Relaxed structures: RuCoSi2

Biaxial strain was applied to RuCoSi2 in the (001) plane. Positive strain is tensile. The atoms and the rest of the lattice relaxed, so that the only stress is the imposed one.

RuCoSi2 (P21), -3% biaxial strain in the (001) plane, relaxed in PBEsol:
{"group": "P2_1", "cell": {"a": 4.423, "b": 4.424, "c": 4.718, "beta": 90.22}, "sites": [["Co", "2a", 0.1067, 0.6446, 0.1308], ["Ru", "2a", 0.3787, 0.8578, 0.6467], ["Si", "2a", 0.0999, 0.1535, 0.3201], ["Si", "2a", 0.4058, 0.3441, 0.8474]]}

RuCoSi2 (P21), -4.5% biaxial strain in the (001) plane, relaxed in PBEsol:
{"group": "P2_1", "cell": {"a": 4.355, "b": 4.356, "c": 4.814, "beta": 90.38}, "sites": [["Co", "2a", 0.1082, 0.6464, 0.1282], ["Ru", "2a", 0.3782, 0.8574, 0.6468], ["Si", "2a", 0.1027, 0.1513, 0.3165], ["Si", "2a", 0.4045, 0.3449, 0.8474]]}

RuCoSi2 (P21), -4.5% biaxial strain in the (001) plane, other dimensions held, relaxed in PBEsol:
{"group": "P2_1", "cell": {"a": 4.355, "b": 4.356, "c": 4.567, "beta": 90.22}, "sites": [["Co", "2a", 0.1024, 0.6464, 0.1369], ["Ru", "2a", 0.3829, 0.8564, 0.6481], ["Si", "2a", 0.0968, 0.1523, 0.3241], ["Si", "2a", 0.4048, 0.3448, 0.8504]]}
